Relaxed structures: RhAuCu4

One point defect at a time was put into RhAuCu4: Rh vacancy; Cu-on-Rh antisite; Au vacancy. The perfect cell has 24 atoms. Its lattice was held, and the atoms relaxed.

RhAuCu4 (F-43m), relaxed in PBEsol (Quantum ESPRESSO):
{"group": "F-43m", "cell": {"a": 6.706}, "sites": [["Au", "4c", 0.25, 0.25, 0.25], ["Cu", "16e", 0.1253, 0.1253, 0.6253], ["Rh", "4a", 0, 0, 0]]}

A neutral Rh vacancy in RhAuCu4 (F-43m), 24-atom cell, relaxed in r2SCAN (VASP):
{"group": "P-43m", "cell": {"a": 6.749}, "sites": [["Au", "4e", 0.241, 0.241, 0.241], ["Cu", "4e", 0.3751, 0.3751, 0.6249], ["Cu", "12i", 0.1269, 0.1269, 0.6225], ["Rh", "3c", 0, 0.5, 0.5]]}

A neutral Rh vacancy in RhAuCu4 (F-43m), 24-atom cell, relaxed in PBEsol (Quantum ESPRESSO):
{"group": "P-43m", "cell": {"a": 6.706}, "sites": [["Au", "4e", 0.2423, 0.2423, 0.2423], ["Cu", "4e", 0.3749, 0.3749, 0.6251], ["Cu", "12i", 0.1264, 0.1264, 0.6232], ["Rh", "3c", 0, 0.5, 0.5]]}

A neutral Cu-on-Rh antisite in RhAuCu4 (F-43m), 24-atom cell, relaxed in r2SCAN (VASP):
{"group": "P-43m", "cell": {"a": 6.749}, "sites": [["Au", "4e", 0.2439, 0.2439, 0.2439], ["Cu", "1a", 0, 0, 0], ["Cu", "4e", 0.375, 0.375, 0.625], ["Cu", "12i", 0.1261, 0.1261, 0.6243], ["Rh", "3c", 0, 0.5, 0.5]]}

A neutral Cu-on-Rh antisite in RhAuCu4 (F-43m), 24-atom cell, relaxed in PBEsol (Quantum ESPRESSO):
{"group": "P-43m", "cell": {"a": 6.706}, "sites": [["Au", "4e", 0.245, 0.245, 0.245], ["Cu", "1a", 0, 0, 0], ["Cu", "4e", 0.3749, 0.3749, 0.6251], ["Cu", "12i", 0.1257, 0.1257, 0.6246], ["Rh", "3c", 0, 0.5, 0.5]]}

A neutral Au vacancy in RhAuCu4 (F-43m), 24-atom cell, relaxed in r2SCAN (VASP):
{"group": "P-43m", "cell": {"a": 6.749}, "sites": [["Au", "3c", 0, 0.5, 0.5], ["Cu", "4e", 0.3748, 0.3748, 0.3748], ["Cu", "12i", 0.1233, 0.1233, 0.3729], ["Rh", "4e", 0.2439, 0.2439, 0.7561]]}

A neutral Au vacancy in RhAuCu4 (F-43m), 24-atom cell, relaxed in PBEsol (Quantum ESPRESSO):
{"group": "P-43m", "cell": {"a": 6.706}, "sites": [["Au", "3c", 0, 0.5, 0.5], ["Cu", "4e", 0.3749, 0.3749, 0.3749], ["Cu", "12i", 0.1237, 0.1237, 0.3735], ["Rh", "4e", 0.245, 0.245, 0.755]]}
